Relaxed structures: MgCdZn2O4

Biaxial strain was applied to MgCdZn2O4 in the (100) plane. Positive strain is tensile. Indices refer to the conventional cell of the ordered crystal (Pmm2). On the tetragonal axes of the simpler crystal in which Mg and Cd aren't told apart, (100) is of the type {100}. The atoms and the rest of the lattice relaxed, so that the only stress is the imposed one.

MgCdZn2O4 (Pmm2), relaxed in PBE (CP2K):
{"group": "Pmm2", "cell": {"a": 3.358, "b": 6.793, "c": 4.732}, "sites": [["Cd", "1a", 0, 0, 0.9927], ["Mg", "1b", 0, 0.5, 0.0005], ["O", "1c", 0.5, 0, 0.3017], ["O", "1d", 0.5, 0.5, 0.2378], ["O", "2g", 0, 0.2719, 0.7349], ["Zn", "2h", 0.5, 0.2621, 0.4988]]}

MgCdZn2O4 (Pmm2), -1% biaxial strain in the (100) plane, relaxed in LDA (VASP):
{"group": "Pmm2", "cell": {"a": 3.298, "b": 6.53, "c": 4.553}, "sites": [["Cd", "1a", 0, 0, 0.9935], ["Mg", "1b", 0, 0.5, 0.0051], ["O", "1c", 0.5, 0, 0.3008], ["O", "1d", 0.5, 0.5, 0.2354], ["O", "2g", 0, 0.273, 0.7314], ["Zn", "2h", 0.5, 0.2628, 0.5012]]}

MgCdZn2O4 (Pmm2), -1% biaxial strain in the (100) plane, relaxed in PBE (CP2K):
{"group": "Pmm2", "cell": {"a": 3.396, "b": 6.723, "c": 4.675}, "sites": [["Cd", "1a", 0, 0, 0.9923], ["Mg", "1b", 0, 0.5, 0.0076], ["O", "1c", 0.5, 0, 0.2982], ["O", "1d", 0.5, 0.5, 0.236], ["O", "2g", 0, 0.2732, 0.732], ["Zn", "2h", 0.5, 0.2621, 0.501]]}

MgCdZn2O4 (Pmm2), -2% biaxial strain in the (100) plane, relaxed in LDA (VASP):
{"group": "Pmm2", "cell": {"a": 3.335, "b": 6.464, "c": 4.507}, "sites": [["Cd", "1a", 0, 0, 0.9969], ["Mg", "1b", 0, 0.5, 0.0071], ["O", "1c", 0.5, 0, 0.2994], ["O", "1d", 0.5, 0.5, 0.2318], ["O", "2g", 0, 0.2731, 0.7284], ["Zn", "2h", 0.5, 0.2634, 0.504]]}

MgCdZn2O4 (Pmm2), -3% biaxial strain in the (100) plane, relaxed in LDA (VASP):
{"group": "Pmm2", "cell": {"a": 3.373, "b": 6.398, "c": 4.461}, "sites": [["Cd", "1a", 0, 0, 0.0006], ["Mg", "1b", 0, 0.5, 0.0092], ["O", "1c", 0.5, 0, 0.2978], ["O", "1d", 0.5, 0.5, 0.228], ["O", "2g", 0, 0.2732, 0.7251], ["Zn", "2h", 0.5, 0.2641, 0.507]]}

MgCdZn2O4 (Pmm2), -3% biaxial strain in the (100) plane, other dimensions held, relaxed in LDA (VASP):
{"group": "Pmm2", "cell": {"a": 3.263, "b": 6.398, "c": 4.461}, "sites": [["Cd", "1a", 0, 0, 0.9942], ["Mg", "1b", 0, 0.5, 0.0072], ["O", "1c", 0.5, 0, 0.3022], ["O", "1d", 0.5, 0.5, 0.2315], ["O", "2g", 0, 0.2742, 0.7298], ["Zn", "2h", 0.5, 0.2642, 0.5027]]}

MgCdZn2O4 (Pmm2), -3% biaxial strain in the (100) plane, other dimensions held, relaxed in PBE (CP2K):
{"group": "Pmm2", "cell": {"a": 3.364, "b": 6.587, "c": 4.58}, "sites": [["Cd", "1a", 0, 0, 0.994], ["Mg", "1b", 0, 0.5, 0.0081], ["O", "1c", 0.5, 0, 0.2998], ["O", "1d", 0.5, 0.5, 0.2322], ["O", "2g", 0, 0.2738, 0.7303], ["Zn", "2h", 0.5, 0.2633, 0.5026]]}
